Relaxed structures: W3Mo

Films of W3Mo with (010) faces were cut to different thicknesses. Each has the bulk's composition, and bare surfaces. Indices refer to the conventional cell of the ordered crystal (Cmmm). On the cubic axes of the simpler crystal in which Mo and W aren't told apart, (010) is of the type {110}. The in-plane lattice was held at the bulk's, and all atoms relaxed.

W3Mo (Cmmm), relaxed in LDA (VASP):
{"group": "Cmmm", "cell": {"a": 3.136, "b": 4.446, "c": 8.849}, "sites": [["Mo", "2d", 0, 0, 0.5], ["W", "2a", 0, 0, 0], ["W", "4l", 0, 0.5, 0.2508]]}

The (010) surface of W3Mo (Cmmm), 4.4 Å film, relaxed in LDA (VASP):
8
Lattice="8.8491 0 0 0 3.1359 0 0 0 15.223" pbc="T T F"
W 2.2 0 6.59
W 6.649 0 6.59
W 0 1.568 6.573
Mo 4.425 1.568 6.61
Mo 4.425 0 8.613
W 2.2 1.568 8.633
W 6.649 1.568 8.633
W 0 0 8.65

The (010) surface of W3Mo (Cmmm), 6.7 Å film, relaxed in LDA (VASP):
12
Lattice="8.8491 0 0 0 3.1359 0 0 0 17.4459" pbc="T T F"
W 2.215 0 6.576
W 6.634 0 6.576
W 0 1.568 6.569
Mo 4.425 1.568 6.584
W 0 0 8.723
Mo 4.425 0 8.723
W 2.221 1.568 8.723
W 6.629 1.568 8.723
W 2.215 0 10.87
W 6.634 0 10.87
W 0 1.568 10.877
Mo 4.425 1.568 10.862

The (010) surface of W3Mo (Cmmm), 8.9 Å film, relaxed in LDA (VASP):
16
Lattice="8.8491 0 0 0 3.1359 0 0 0 19.6689" pbc="T T F"
W 2.21 0 6.577
W 6.639 0 6.577
W 0 1.568 6.568
Mo 4.425 1.568 6.589
W 0 0 8.717
Mo 4.425 0 8.714
W 2.218 1.568 8.722
W 6.631 1.568 8.722
W 2.218 0 10.947
W 6.631 0 10.947
W 0 1.568 10.952
Mo 4.425 1.568 10.955
W 0 0 13.101
Mo 4.425 0 13.08
W 2.21 1.568 13.092
W 6.639 1.568 13.092
